Relaxed structures from a DFT study of interstitial Si in Y3Al5O12 (Ia-3d)

They can include metastable forms and reference structures, such as a clean host or a free molecule. Learned potentials proposed many of the starting structures, and made any amorphous part.

A periodic cell (Al20O48SiY12, charge +2), relaxed in r2SCAN:
81
Lattice="6.0052 6.0052 -6.0052 6.0052 6.0052 6.0052 6.0052 -6.0052 -6.0052" pbc="T T T"
Al 11.995 0.002 -11.984
O 11.637 0.637 -10.279
Al 10.517 0.019 -9.056
Al 9.044 2.938 -9.023
Al 14.936 2.964 -8.989
O 13.19 2.369 -8.665
O 9.419 1.219 -8.389
Al 12.004 3.001 -7.529
O 8.365 3.4 -7.272
O 7.781 -0.376 -6.632
O 11.434 1.786 -6.353
O 12.615 4.23 -6.417
Al 11.995 0 -6.173
Al 8.976 4.542 -6.054
Al 9.008 -1.477 -5.999
Al 5.989 0.043 -5.969
Y 8.983 1.519 -6.035
Y 15.002 4.497 -6.029
O 6.622 1.791 -5.663
O 10.273 -0.344 -5.394
O 7.797 5.726 -5.437
O 13.816 6.361 -5.44
O 8.351 -2.632 -4.816
O 14.415 2.677 -4.756
O 9.586 3.387 -4.839
Al 6.048 3.037 -4.558
Y 11.963 3.104 -4.593
Y 6.011 -2.975 -4.514
O 6.341 -0.593 -4.217
O 11.683 5.377 -4.199
O 12.62 0.655 -3.989
O 8.618 1.193 -3.645
O 15.359 4.817 -3.612
O 9.359 7.183 -3.601
O 4.85 2.456 -3.419
O 7.252 3.636 -3.416
O 13.25 8.268 -3.407
Al 8.985 2.988 -3.057
Y 7.522 5.983 -3.061
Y 10.384 -0.088 -3.042
Y 4.457 0.02 -3
Al 7.458 0.011 -3.009
Al 3.153 3.066 -3.012
Al 10.519 6.005 -3.014
Y 13.53 6.073 -3.031
O 4.783 -2.402 -2.654
O 10.787 2.347 -2.699
O 13.166 3.299 -2.618
O 8.574 -1.218 -2.401
O 9.437 4.75 -2.408
O 2.826 1.338 -2.26
Al 13.124 1.371 -2.29
O 5.649 5.415 -1.871
O 6.348 0.639 -1.798
O 11.636 6.599 -1.786
Y 11.933 8.895 -1.558
Y 6.045 2.981 -1.528
Al 11.766 3.198 -1.513
O 8.438 2.623 -1.26
O 3.686 3.453 -1.202
O 9.558 8.622 -1.2
O 10.24 0.347 -0.653
O 4.255 -0.372 -0.575
O 12.539 1.852 -0.574
O 7.775 6.392 -0.613
O 11.33 4.306 -0.315
Y 9.007 4.53 -0.059
Al 6.035 0.027 -0.02
Al 9.018 1.492 -0.034
Al 8.97 7.518 0.044
Y 3.199 1.549 0.094
O 6.642 4.259 0.264
O 11.457 10.232 0.273
O 5.459 1.833 0.407
O 10.198 6.407 0.633
O 9.618 2.63 1.183
Al 6.019 3.119 1.557
O 8.65 4.779 2.371
O 4.623 3.494 2.629
Si 7.054 5.087 2.626
O 6.562 5.698 4.201

A periodic cell (Al20O48SiY12, charge +4), relaxed in r2SCAN:
81
Lattice="6.0052 6.0052 -6.0052 6.0052 6.0052 6.0052 6.0052 -6.0052 -6.0052" pbc="T T T"
Al 11.932 0.001 -11.858
O 11.643 0.632 -10.187
Al 10.514 -0.011 -8.981
Al 9.077 2.954 -9.006
Al 14.971 2.987 -8.988
O 13.217 2.372 -8.649
O 9.413 1.228 -8.393
Al 12.022 3.04 -7.537
O 8.4 3.395 -7.273
O 7.791 -0.372 -6.645
O 11.406 1.851 -6.374
O 12.635 4.249 -6.414
Al 11.942 0.133 -6.142
Al 8.974 4.539 -6.055
Al 9.014 -1.476 -6.01
Al 6.024 0.04 -5.983
Y 8.961 1.542 -6.022
Y 14.982 4.49 -6.014
O 6.629 1.8 -5.638
O 7.749 5.706 -5.49
O 10.255 -0.311 -5.394
O 13.802 6.392 -5.413
O 8.384 -2.641 -4.815
O 14.434 2.667 -4.77
O 9.57 3.408 -4.814
Y 11.926 3.156 -4.585
Y 6.029 -2.969 -4.49
Al 6.046 3.039 -4.533
O 6.353 -0.611 -4.234
O 11.697 5.408 -4.199
O 12.598 0.735 -4.13
O 8.575 1.225 -3.624
O 15.351 4.808 -3.576
O 9.406 7.215 -3.621
O 4.851 2.443 -3.392
O 7.23 3.673 -3.393
O 13.222 8.434 -3.361
Al 8.959 3.008 -3.052
Y 4.483 0.009 -3.004
Al 7.442 0.011 -3.017
Y 10.32 -0.03 -3.023
Al 3.12 3.04 -3.023
Y 7.549 6.007 -3.014
Al 10.535 6.013 -3.007
Y 13.544 6.099 -3.019
O 4.804 -2.375 -2.671
O 10.75 2.329 -2.69
O 13.164 3.213 -2.628
O 8.575 -1.21 -2.412
Al 13.11 1.267 -2.353
O 9.445 4.766 -2.403
O 2.804 1.269 -2.304
O 6.342 0.641 -1.804
O 5.662 5.375 -1.768
O 11.66 6.622 -1.793
Y 6.009 2.984 -1.567
Al 11.791 3.115 -1.52
Y 11.957 8.928 -1.473
O 8.371 2.671 -1.212
O 3.67 3.421 -1.209
O 9.573 8.626 -1.214
O 12.525 1.671 -0.658
O 4.252 -0.374 -0.571
O 10.241 0.341 -0.639
O 7.767 6.327 -0.556
O 11.401 4.259 -0.339
Y 9.152 4.515 -0.102
Al 6.036 0.006 -0.04
Y 3.134 1.52 0.049
Al 9.008 1.502 -0.024
Al 8.987 7.511 0.028
O 5.431 1.817 0.327
O 11.442 10.246 0.308
O 10.232 6.4 0.6
O 6.597 4.41 0.872
O 9.651 2.629 1.181
Al 5.896 2.878 1.583
Si 7.156 5.212 2.236
O 8.683 4.765 2.288
O 4.731 3.595 2.669
O 6.529 5.384 3.777

A periodic cell (Al20O48SiY12), relaxed in r2SCAN:
81
Lattice="6.0052 6.0052 -6.0052 6.0052 6.0052 6.0052 6.0052 -6.0052 -6.0052" pbc="T T T"
O 11.592 0.643 -10.186
Al 8.979 -3.005 -8.963
Al 10.445 -0.012 -9.017
Al 9.059 2.981 -8.989
O 13.278 2.35 -8.723
O 9.318 1.197 -8.4
Al 12.168 2.929 -7.409
O 8.447 3.391 -7.184
O 7.77 -0.341 -6.596
O 11.217 1.74 -6.399
O 12.499 4.332 -6.352
O 6.618 -4.237 -6.337
Al 8.972 -1.511 -6.002
Al 11.832 -0.099 -5.995
Y 9.041 1.523 -6.006
Al 9.023 4.531 -5.958
Y 14.963 4.49 -6.015
Al 5.974 -5.949 -5.949
Al 6.093 -0.241 -5.894
O 6.214 1.824 -5.746
O 10.141 -0.378 -5.374
O 13.77 6.396 -5.379
O 7.791 5.647 -5.349
O 8.414 -2.632 -4.789
O 9.592 3.387 -4.756
O 14.317 2.612 -4.65
Y 11.987 3.026 -4.52
Al 5.935 3.063 -4.489
Y 5.992 -3.04 -4.447
O 6.476 -0.684 -4.162
O 12.331 0.596 -4.23
O 11.618 5.418 -4.175
O 8.597 1.228 -3.63
O 15.307 4.793 -3.616
O 9.409 7.248 -3.584
O 4.746 2.419 -3.369
O 7.197 3.57 -3.381
O 13.208 8.369 -3.352
Y 4.511 -0.05 -2.965
Al 7.512 0.01 -2.953
Y 10.481 0.037 -2.982
Al 8.974 2.997 -2.985
Y 7.453 6.009 -3.003
Al 10.438 5.956 -3.015
Y 13.465 5.997 -2.989
O 4.844 -2.452 -2.576
O 10.769 2.38 -2.63
O 13.188 3.617 -2.587
O 8.633 -1.205 -2.376
O 2.64 1.214 -2.369
O 9.301 4.781 -2.384
O 6.355 0.64 -1.79
O 5.533 5.33 -1.815
O 11.437 6.531 -1.67
Y 12.205 9.357 -1.591
Al 11.998 2.935 -1.494
Y 5.985 2.983 -1.507
O 10.082 8.997 -1.346
O 8.391 2.63 -1.202
O 3.573 3.377 -1.204
O 4.184 -0.335 -0.585
O 10.195 0.388 -0.589
O 7.517 6.198 -0.555
Al 10.354 7.446 -0.461
O 11.436 4.119 -0.349
Si 8.09 7.749 -0.173
Al 5.968 0.031 0.014
Y 2.979 1.506 0.014
Al 8.984 1.511 0.025
Y 8.95 4.522 0.036
O 5.364 1.767 0.368
O 6.564 4.156 0.352
O 11.443 10.343 0.444
O 10.387 6.111 0.757
O 9.586 2.649 1.238
Al 6.007 2.954 1.483
O 4.849 3.738 2.513
O 8.59 4.769 2.456
Al 3.094 3.058 2.96
Al 7.506 6.066 2.974
O 6.384 5.533 4.236

A periodic cell (Al20O48SiY12, charge +1, atomic moments summing to 0.5 μB), relaxed in r2SCAN:
81
Lattice="6.0052 6.0052 -6.0052 6.0052 6.0052 6.0052 6.0052 -6.0052 -6.0052" pbc="T T T"
O 11.526 0.716 -10.199
Al 10.511 0 -8.982
O 13.241 2.418 -8.669
O 9.354 1.187 -8.384
Al 12.025 2.979 -7.519
O 8.11 3.228 -7.351
O 7.808 -0.397 -6.622
O 6.538 -4.028 -6.382
O 11.471 1.73 -6.427
O 12.708 4.163 -6.385
Al 7.538 4.6 -6.397
Y 9.032 1.518 -6.064
Al 9.044 -1.489 -6.019
Al 6.021 -0.052 -5.987
Y 14.994 4.476 -6.025
O 5.806 4.158 -5.761
O 6.618 1.676 -5.647
O 10.258 -0.356 -5.429
O 7.53 6.074 -5.399
O 13.832 6.334 -5.401
Si 9.621 4.71 -5.234
O 8.454 -2.618 -4.799
O 14.482 2.601 -4.774
O 9.959 3.148 -4.764
Y 6.011 -2.942 -4.486
Al 6.102 2.908 -4.518
Y 12.184 2.864 -4.503
O 11.721 5.303 -4.256
O 6.404 -0.639 -4.195
O 12.425 0.569 -4.228
O 15.448 4.769 -3.658
O 8.691 1.184 -3.609
O 9.448 7.299 -3.516
O 13.177 8.284 -3.472
O 4.857 2.408 -3.392
O 7.336 3.551 -3.432
Al 10.468 5.905 -3.105
Y 7.564 6.011 -3.074
Al 9.001 -2.979 -3.011
Y 4.542 -0.06 -2.987
Al 7.55 -0.016 -3.007
Y 10.551 -0.018 -3.034
Al 3.085 3.002 -2.998
Y 13.538 5.942 -3.013
Al 14.961 8.968 -3.031
Al 9.078 2.923 -2.927
O 4.755 -2.426 -2.6
O 10.856 2.348 -2.593
O 13.286 3.611 -2.639
O 8.684 -1.22 -2.392
O 2.725 1.212 -2.378
O 9.413 4.711 -2.306
O 6.415 0.576 -1.794
O 5.697 5.365 -1.846
O 11.623 6.47 -1.837
Y 11.851 8.647 -1.634
Y 6.059 2.998 -1.535
Al 12.001 3.134 -1.526
O 8.4 2.586 -1.206
O 3.663 3.39 -1.226
O 9.62 8.644 -1.187
O 10.196 0.347 -0.616
O 7.826 6.367 -0.62
O 4.353 -0.484 -0.541
O 11.374 4.265 -0.343
Al 6.038 5.981 -0.055
Al 6.116 -0.013 -0.022
Al 11.856 0.366 0.04
Y 3.072 1.547 0.028
Al 8.996 1.496 0.024
Y 9.023 4.502 -0.011
Al 9.038 7.472 0.004
O 5.419 1.765 0.327
O 6.625 4.209 0.333
O 10.242 6.365 0.643
O 9.591 2.635 1.218
Al 6.002 3.004 1.448
O 8.642 4.77 2.414
O 4.826 3.648 2.616
Al 7.583 6.048 2.971
O 6.547 5.49 4.297

A periodic cell (Al40O96SiY24, charge +2), relaxed in r2SCAN:
161
Lattice="0 0 -12.0104 0 12.0104 0 12.0104 0 0" pbc="T T T"
Al 6.013 0.042 -12.003
Y 2.998 1.508 -12.002
Al 3.02 4.497 -11.999
Al 0.005 6.006 -11.998
Al 9.007 7.518 -11.978
O 6.642 4.251 -11.75
O 5.425 1.831 -11.598
O 0.629 7.795 -11.643
O 11.399 10.225 -11.633
O 7.798 0.361 -11.41
O 4.291 5.629 -11.393
O 10.217 6.374 -11.395
O 1.779 11.633 -11.408
O 9.599 2.643 -10.799
O 2.362 3.375 -10.8
O 8.44 8.666 -10.756
O 3.615 9.369 -10.797
Y 5.962 9.087 -10.573
Y 11.995 2.998 -10.517
Al 5.995 3.117 -10.455
Al 0.038 9.02 -10.523
O 11.628 0.59 -10.216
O 0.333 5.397 -10.218
O 5.661 11.374 -10.19
O 6.623 6.683 -9.954
O 3.321 1.163 -9.618
O 8.639 4.788 -9.621
O 2.62 7.182 -9.623
O 9.335 10.811 -9.559
O 7.226 2.281 -9.394
Si 7.043 5.091 -9.385
O 10.854 8.432 -9.38
O 1.244 9.611 -9.377
O 4.624 3.48 -9.348
Y 7.511 0.075 -9.024
Al 2.917 2.944 -8.994
Al 9.033 2.941 -8.997
Y 4.38 5.895 -9.031
Al 1.448 5.999 -9.005
Y 10.473 6.007 -8.989
Al 2.982 8.986 -9.016
Al 9.158 9.054 -8.999
Y 1.49 11.976 -9.012
Al 4.486 12.007 -9.014
Al 10.517 12.005 -8.983
O 4.77 8.342 -8.659
O 1.171 2.372 -8.637
O 10.768 3.61 -8.631
O 7.148 9.287 -8.597
O 9.396 1.214 -8.374
O 2.57 4.777 -8.391
O 3.425 10.746 -8.386
O 8.823 7.327 -8.254
Al 7.113 7.369 -8.269
O 5.612 0.592 -7.784
O 6.57 5.679 -7.788
O 0.345 6.617 -7.785
O 11.648 11.393 -7.782
Y 5.931 2.878 -7.535
Al 11.983 2.996 -7.499
Y 0.036 9.008 -7.494
Al 5.745 9.206 -7.488
O 3.56 2.608 -7.197
O 8.348 3.394 -7.247
O 2.415 8.627 -7.217
O 9.67 9.434 -7.186
O 1.77 0.359 -6.605
O 10.243 5.617 -6.586
O 4.234 6.342 -6.636
O 6.537 7.855 -6.561
O 7.751 11.616 -6.632
O 11.385 1.787 -6.362
O 0.609 4.205 -6.377
O 5.313 10.302 -6.279
Al 5.983 0.033 -5.957
Al 11.993 0.004 -5.996
Al 2.963 1.494 -5.972
Y 8.998 1.512 -5.99
Y 2.973 4.478 -6.002
Al 8.977 4.523 -6.026
Al 0.02 5.979 -6.002
Al 5.99 5.994 -5.955
Al 3.015 7.487 -6.008
Y 2.947 10.521 -5.95
Al 8.991 10.527 -5.988
Y 9.199 7.538 -5.898
O 5.455 4.218 -5.708
O 6.6 1.779 -5.635
O 11.446 7.785 -5.614
O 0.601 10.224 -5.622
O 4.192 0.392 -5.36
O 7.802 5.722 -5.412
O 1.799 6.361 -5.407
O 10.2 11.661 -5.383
O 2.371 2.638 -4.769
O 9.58 3.386 -4.809
O 3.62 8.62 -4.79
O 8.38 9.369 -4.786
Al 6.01 3.015 -4.517
Y 12.009 3.001 -4.498
Al 0.017 9.015 -4.481
Y 6.017 9.031 -4.478
O 5.641 6.651 -4.259
O 0.372 0.601 -4.211
O 11.656 5.397 -4.208
O 6.377 11.411 -4.198
O 8.631 1.219 -3.613
O 3.383 4.795 -3.643
O 9.409 7.228 -3.581
O 2.635 10.789 -3.591
O 4.792 2.414 -3.389
O 7.224 3.628 -3.392
O 1.227 8.4 -3.359
O 10.791 9.61 -3.371
Al 4.496 6.026 -3.057
Al 1.5 0.002 -2.988
Y 4.498 0.011 -2.99
Al 7.509 0.009 -2.986
Y 10.512 0.009 -2.998
Al 3.005 3.007 -2.997
Al 9.006 2.999 -3.022
Y 1.508 5.996 -2.993
Y 7.535 6.007 -3.038
Al 10.535 6.001 -2.986
Al 3.007 9.002 -2.997
Al 9.013 9.017 -2.977
O 10.797 2.408 -2.643
O 1.228 3.619 -2.622
O 7.225 8.391 -2.638
O 4.806 9.603 -2.635
O 2.639 1.216 -2.386
O 9.38 4.794 -2.405
O 3.386 7.22 -2.391
O 8.636 10.796 -2.388
O 5.637 5.418 -1.871
O 6.372 0.622 -1.778
O 11.658 6.606 -1.771
O 0.366 11.397 -1.784
Al 0.01 2.998 -1.505
Y 6.01 2.967 -1.512
Al 6.022 9.003 -1.506
Y 12.009 9.01 -1.496
O 8.412 2.623 -1.238
O 3.627 3.381 -1.212
O 9.606 8.641 -1.2
O 2.416 9.375 -1.21
O 10.223 0.372 -0.605
O 1.813 5.641 -0.579
O 7.788 6.394 -0.6
O 4.232 11.653 -0.57
O 0.599 1.782 -0.367
O 11.408 4.22 -0.381
O 6.605 10.231 -0.38
O 5.448 7.776 -0.339
Al 6.001 5.985 -0.178
Y 9.059 4.501 -0.087
Al 12.008 0 0
Al 9.005 1.503 -0.007
Y 2.99 7.509 -0.016
Al 3.002 10.517 0.001
Y 9.021 10.516 -0.003

A periodic cell (Al40O96SiY24, charge +4), relaxed in r2SCAN:
161
Lattice="0 0 -12.0104 0 12.0104 0 12.0104 0 0" pbc="T T T"
Al 3.03 4.518 -12.006
Al 0.034 6.032 -12.005
Al 9.01 7.513 -11.986
O 5.409 1.821 -11.686
O 0.631 7.812 -11.649
O 11.385 10.232 -11.639
O 7.779 0.394 -11.396
O 4.277 5.683 -11.394
O 10.246 6.392 -11.41
O 1.78 11.645 -11.403
O 6.58 4.41 -11.119
O 9.627 2.644 -10.815
O 2.426 3.385 -10.79
O 8.435 8.665 -10.774
O 3.608 9.388 -10.795
Y 5.941 9.147 -10.578
Y 0.022 2.993 -10.511
Al 0.025 9.029 -10.523
Al 5.876 2.871 -10.423
O 11.633 0.595 -10.22
O 0.343 5.391 -10.23
O 5.671 11.405 -10.195
O 6.613 6.746 -10.125
Si 7.173 5.214 -9.782
O 8.697 4.768 -9.72
O 3.389 1.207 -9.618
O 2.581 7.2 -9.629
O 9.316 10.8 -9.556
O 7.202 2.418 -9.364
O 10.845 8.419 -9.382
O 1.231 9.626 -9.377
O 4.734 3.59 -9.316
Y 7.526 0.083 -9.013
Al 9.078 2.943 -8.996
Al 2.961 2.969 -8.986
Al 1.436 6 -9.008
Y 4.321 5.955 -9.018
Y 10.507 6.006 -8.985
Al 2.96 8.999 -9.024
Al 9.138 9.028 -9.016
Y 1.498 11.996 -9.01
Al 4.497 12.004 -8.997
Al 10.518 11.993 -8.999
O 4.753 8.302 -8.694
O 1.205 2.382 -8.641
O 10.792 3.612 -8.641
O 7.136 9.209 -8.605
O 9.389 1.213 -8.41
O 2.578 4.789 -8.395
O 3.427 10.75 -8.39
Al 7.092 7.271 -8.337
O 8.793 7.254 -8.307
O 6.541 5.366 -8.243
O 5.637 0.608 -7.789
O 0.346 6.613 -7.783
O 11.646 11.392 -7.79
Y 5.971 2.908 -7.468
Al 12.003 2.99 -7.502
Y 0.031 9.013 -7.498
Al 5.74 9.118 -7.5
O 8.389 3.376 -7.261
O 3.594 2.621 -7.206
O 2.431 8.619 -7.222
O 9.645 9.394 -7.204
O 6.491 7.665 -6.657
O 7.764 11.615 -6.651
O 1.779 0.362 -6.616
O 10.248 5.61 -6.59
O 4.252 6.319 -6.623
O 11.383 1.784 -6.373
O 0.621 4.2 -6.378
O 5.356 10.25 -6.306
Al 6.002 0.014 -5.974
Al 11.997 0 -6.003
Al 2.984 1.488 -5.991
Y 9.022 1.501 -5.99
Y 2.956 4.47 -5.991
Al 8.984 4.512 -6.041
Al 0.024 5.978 -6.002
Al 3.018 7.484 -6.002
Y 2.948 10.514 -5.959
Al 8.989 10.508 -6.005
Y 9.195 7.518 -5.925
Al 5.938 5.994 -5.83
O 5.465 4.225 -5.688
O 6.618 1.778 -5.624
O 11.443 7.782 -5.62
O 0.61 10.223 -5.63
O 7.76 5.696 -5.485
O 4.214 0.374 -5.388
O 1.808 6.356 -5.407
O 10.198 11.642 -5.391
O 2.398 2.628 -4.778
O 9.574 3.389 -4.806
O 3.642 8.61 -4.79
O 8.355 9.342 -4.814
Al 6.03 3.01 -4.513
Y 12.005 2.998 -4.505
Al 0.023 9.012 -4.491
Y 6.012 9.043 -4.463
O 0.365 0.608 -4.218
O 11.669 5.393 -4.218
O 5.65 6.64 -4.171
O 6.385 11.399 -4.216
O 8.632 1.234 -3.595
O 3.411 4.789 -3.621
O 9.396 7.213 -3.604
O 2.635 10.791 -3.606
O 4.813 2.409 -3.382
O 7.219 3.652 -3.383
O 1.236 8.398 -3.366
O 10.788 9.6 -3.383
Al 1.497 0.003 -3
Y 4.495 0.001 -3.011
Al 7.513 0.006 -3.005
Y 10.512 0.003 -3.003
Al 3.001 3.006 -3.006
Al 9.005 3.007 -3.029
Y 1.518 6.004 -3.002
Al 4.504 6.001 -2.973
Y 7.558 6.011 -2.999
Al 10.552 6.011 -3.009
Al 3.007 9.005 -3
Al 9.014 9.013 -2.992
O 4.813 9.628 -2.65
O 10.783 2.423 -2.622
O 1.238 3.613 -2.637
O 7.228 8.381 -2.625
O 2.643 1.219 -2.394
O 9.402 4.8 -2.413
O 3.401 7.223 -2.366
O 8.633 10.79 -2.407
O 6.374 0.628 -1.8
O 5.661 5.371 -1.761
O 11.665 6.611 -1.783
O 0.363 11.407 -1.786
Y 5.981 2.963 -1.569
Al 0.031 2.992 -1.516
Al 6.032 9.049 -1.522
Y 12.005 9.02 -1.507
O 8.335 2.689 -1.192
O 3.645 3.393 -1.216
O 9.593 8.628 -1.215
O 2.413 9.392 -1.22
O 10.206 0.387 -0.616
O 1.819 5.648 -0.588
O 4.234 11.655 -0.58
O 7.782 6.317 -0.539
O 0.613 1.788 -0.367
O 11.456 4.227 -0.389
O 5.43 7.848 -0.361
O 6.622 10.26 -0.391
Y 9.239 4.494 -0.135
Al 5.952 6.13 -0.137
Al 6.021 0.02 -0.032
Al 11.999 0.003 -0.001
Y 2.963 1.503 -0.024
Al 8.99 1.517 -0.012
Y 2.953 7.54 -0.017
Al 2.997 10.529 -0.004
Y 9.025 10.519 -0.014

A periodic cell (Al40O96SiY24), relaxed in r2SCAN:
161
Lattice="0 0 -12.0104 0 12.0104 0 12.0104 0 0" pbc="T T T"
Al 8.999 1.474 -11.992
Y 9.019 10.502 -11.995
Al 0.002 12.004 -12.001
O 5.355 1.789 -11.708
O 6.592 4.233 -11.671
O 0.59 7.771 -11.652
O 11.419 10.216 -11.637
O 7.78 0.332 -11.427
O 4.218 5.645 -11.421
O 10.214 6.365 -11.385
O 1.793 11.643 -11.384
O 9.592 2.626 -10.794
O 2.394 3.382 -10.81
O 8.398 8.62 -10.777
O 3.59 9.372 -10.819
Al 5.951 3.008 -10.588
Y 11.967 2.994 -10.492
Y 6.003 9.006 -10.546
Al 12.001 8.987 -10.516
O 5.613 11.393 -10.264
O 11.636 0.601 -10.213
O 0.354 5.393 -10.201
O 6.354 6.62 -10.227
O 3.374 1.234 -9.61
O 8.608 4.789 -9.613
O 2.644 7.208 -9.625
O 9.386 10.784 -9.613
O 7.127 2.268 -9.539
O 4.767 3.634 -9.416
O 10.799 8.395 -9.368
O 1.206 9.597 -9.391
Al 8.914 2.963 -9.068
Al 7.537 6.072 -9.059
Al 4.473 11.973 -9.065
Y 1.486 0.005 -9.011
Al 2.951 3.024 -9.043
Al 1.501 6.008 -9.018
Y 4.505 6.013 -9.038
Y 10.514 5.959 -8.969
Al 2.98 9.012 -9.035
Al 9.017 9.003 -8.995
Y 7.51 11.981 -9.047
Al 10.503 12.007 -9.002
O 1.196 2.416 -8.657
O 4.76 8.44 -8.683
O 7.203 9.647 -8.671
O 10.734 3.592 -8.606
O 9.359 1.208 -8.423
O 2.64 4.797 -8.415
O 8.674 7.225 -8.369
O 3.342 10.791 -8.436
O 5.596 0.518 -7.821
O 0.389 6.606 -7.782
O 11.641 11.392 -7.8
Y 5.824 2.7 -7.65
O 6.513 5.477 -7.733
Al 5.919 9.16 -7.568
Al 11.993 3.01 -7.503
O 8.017 3.185 -7.456
Y -0.001 9.013 -7.512
O 3.563 2.639 -7.225
O 2.386 8.656 -7.236
O 9.62 9.397 -7.208
O 4.162 6.377 -6.655
O 1.783 0.376 -6.62
O 7.784 11.663 -6.626
O 10.348 5.554 -6.511
O 11.437 1.772 -6.402
O 0.685 4.19 -6.381
Al 7.559 4.572 -6.426
O 6.428 7.994 -6.424
O 5.326 10.311 -6.381
Al 11.993 0.004 -6.019
Al 2.99 1.495 -6
Y 9.002 1.616 -6.031
Y 2.946 4.51 -6.019
Al 0.083 6.004 -5.987
Al 5.828 6.361 -5.974
Al 2.976 7.546 -6.011
Y 2.983 10.528 -6.003
Al 9.006 10.555 -6.011
Al 6.006 11.995 -5.983
Y 9.096 7.554 -5.91
O 5.759 4.201 -5.764
O 6.582 1.717 -5.639
O 11.437 7.791 -5.612
O 0.593 10.232 -5.64
O 4.204 0.391 -5.381
O 7.513 6.114 -5.424
O 1.815 6.388 -5.406
O 10.213 11.693 -5.41
Si 9.48 4.712 -5.203
O 2.455 2.643 -4.782
O 3.575 8.669 -4.8
O 8.411 9.422 -4.787
O 9.975 3.182 -4.649
Y 0.147 2.907 -4.456
Al 6.097 2.964 -4.515
Al 0.002 9.031 -4.489
Y 6.02 9.08 -4.502
O 0.4 0.589 -4.221
O 11.787 5.335 -4.213
O 5.482 6.725 -4.208
O 6.378 11.401 -4.206
O 8.642 1.228 -3.591
O 3.395 4.795 -3.643
O 2.63 10.8 -3.605
O 9.41 7.339 -3.493
O 4.832 2.444 -3.402
O 7.311 3.599 -3.393
O 1.209 8.406 -3.367
O 10.805 9.664 -3.366
Al 10.451 5.927 -3.128
Y 7.568 6.018 -3.097
Y 4.502 0 -2.999
Al 7.515 0.01 -2.997
Y 10.52 0.009 -3.001
Al 3.05 3.025 -2.995
Y 1.484 6.001 -2.956
Al 4.479 6.027 -2.975
Al 2.987 9.012 -3.001
Al 9.003 9.048 -2.971
Al 1.511 12.008 -2.982
Al 9.09 2.953 -2.887
O 1.267 3.588 -2.583
O 7.209 8.433 -2.648
O 4.769 9.623 -2.637
O 10.856 2.315 -2.518
O 2.656 1.226 -2.407
O 3.341 7.225 -2.363
O 8.643 10.815 -2.38
O 9.426 4.732 -2.236
O 6.362 0.606 -1.804
O 5.664 5.401 -1.832
O 11.605 6.566 -1.826
O 0.379 11.418 -1.772
Al 0.046 2.995 -1.45
Y 6.031 3.019 -1.532
Al 5.991 9.002 -1.519
Y 11.983 8.98 -1.505
O 8.38 2.593 -1.186
O 3.633 3.396 -1.226
O 9.62 8.673 -1.178
O 2.372 9.382 -1.219
O 10.227 0.354 -0.57
O 1.774 5.636 -0.596
O 7.788 6.391 -0.6
O 4.202 11.633 -0.625
O 5.387 7.787 -0.388
O 6.596 10.213 -0.387
O 0.637 1.777 -0.322
O 11.43 4.2 -0.329
Y 2.999 1.505 -0.021
Al 3.001 4.511 -0.011
Y 9.002 4.511 -0.011
Al 6.011 6.014 -0.046
Al 11.979 5.993 -0.015
Y 2.984 7.513 -0.017
Al 9.014 7.503 -0.001
Al 2.985 10.51 -0.012
Al 5.995 12.004 -0.03
